Relaxed structures: TbYFe4

In TbYFe4, one Y atom in 4 was replaced by Ca, Zr or Hf. All runs used one cell of 24 atoms, in which the atoms and the lattice relaxed.

TbYFe4 (F-43m), spin-polarized, relaxed in PBEsol (VASP):
{"group": "F-43m", "cell": {"a": 7.094}, "sites": [["Fe", "16e", 0.1247, 0.1247, 0.3753], ["Tb", "4d", 0.25, 0.25, 0.75], ["Y", "4a", 0, 0, 0]]}

Zr substituting for Y in TbYFe4 (F-43m), 1 in 4, spin-polarized, relaxed in PBEsol (VASP):
{"group": "P-43m", "cell": {"a": 7.069}, "sites": [["Fe", "4e", 0.3742, 0.3742, 0.3742], ["Fe", "12i", 0.1219, 0.1219, 0.37], ["Tb", "4e", 0.251, 0.251, 0.749], ["Y", "3c", 0, 0.5, 0.5], ["Zr", "1a", 0, 0, 0]]}

Hf substituting for Y in TbYFe4 (F-43m), 1 in 4, spin-polarized, relaxed in PBEsol (VASP):
{"group": "P-43m", "cell": {"a": 7.062}, "sites": [["Fe", "4e", 0.3742, 0.3742, 0.3742], ["Fe", "12i", 0.1212, 0.1212, 0.3682], ["Hf", "1a", 0, 0, 0], ["Tb", "4e", 0.2515, 0.2515, 0.7485], ["Y", "3c", 0, 0.5, 0.5]]}
